Relaxed structures: Pt2GeSi

The outermost plane of Ge on both faces of a (001) film of Pt2GeSi was replaced by V, Sn or Pb. The film has 16 atoms in its cell. They relaxed, at the in-plane lattice that an earlier step gave it.

A (001) film of Pt2GeSi, about 7 Å thick (on the ordered crystal's own axes), relaxed in PBEsol (GPAW):
16
Lattice="5.6794 0 0 0 6.005 0 0 0 18.5546" pbc="T T F"
Ge 0.975 3.458 6.364
Pt 0.067 1.134 6.733
Si 3.887 5.631 6.682
Pt 2.869 1.755 6.771
Pt 2.773 4.209 8.228
Si 1.729 0.493 8.382
Ge 4.641 2.515 8.403
Pt 0.009 4.826 8.418
Pt 2.822 1.824 10.137
Si 1.102 3.495 10.172
Ge 3.869 5.517 10.152
Pt 0.058 1.207 10.327
Pt 2.764 4.137 11.822
Pt 5.641 4.757 11.783
Si 4.623 2.628 11.873
Ge 1.856 0.455 12.191

A (001) film of Pt2GeSi, about 7 Å thick (on the ordered crystal's own axes), with V for the outermost Ge, spin-polarized, relaxed in PBEsol (GPAW):
16
Lattice="5.6794 0 0 0 6.005 0 0 0 18.8251" pbc="T T F"
V 0.806 3.559 6.675
Si 3.952 5.566 6.701
Pt 0.112 1.071 6.834
Pt 2.901 1.773 6.864
Pt 2.759 4.217 8.277
Si 1.77 0.443 8.413
Ge 4.728 2.53 8.483
Pt 0.009 4.862 8.776
Pt 2.821 1.86 10.05
Ge 3.782 5.532 10.342
Si 1.061 3.445 10.412
Pt 0.072 1.214 10.548
Pt 2.719 4.073 11.991
Pt 5.609 4.775 11.961
V 2.024 0.557 12.15
Si 4.558 2.564 12.125

A (001) film of Pt2GeSi, about 7 Å thick (on the ordered crystal's own axes), with Sn for the outermost Ge, relaxed in PBEsol (GPAW):
16
Lattice="5.6794 0 0 0 6.005 0 0 0 18.8251" pbc="T T F"
Sn 0.937 3.622 6.243
Pt 0.073 1.067 6.827
Si 3.866 5.599 6.81
Pt 2.871 1.728 6.911
Pt 2.772 4.206 8.398
Si 1.713 0.47 8.511
Ge 4.679 2.504 8.486
Pt 5.663 4.824 8.626
Pt 2.847 1.822 10.199
Si 1.118 3.472 10.314
Ge 3.832 5.506 10.339
Pt 0.059 1.203 10.428
Pt 5.639 4.73 11.914
Si 4.644 2.597 12.015
Pt 2.757 4.07 11.999
Sn 1.894 0.619 12.582

A (001) film of Pt2GeSi, about 7 Å thick (on the ordered crystal's own axes), with Pb for the outermost Ge, relaxed in PBEsol (GPAW):
16
Lattice="5.6794 0 0 0 6.005 0 0 0 18.8251" pbc="T T F"
Pb 0.947 3.703 6.082
Pt 0.076 1.039 6.823
Si 3.853 5.584 6.797
Pt 2.87 1.713 6.926
Pt 2.772 4.215 8.423
Si 1.701 0.455 8.512
Ge 4.694 2.504 8.458
Pt 5.648 4.809 8.65
Pt 2.862 1.806 10.175
Si 1.13 3.457 10.313
Pt 0.059 1.212 10.402
Ge 3.816 5.506 10.367
Pt 5.64 4.715 11.9
Si 4.657 2.581 12.028
Pt 2.755 4.041 12.002
Pb 1.884 0.7 12.743
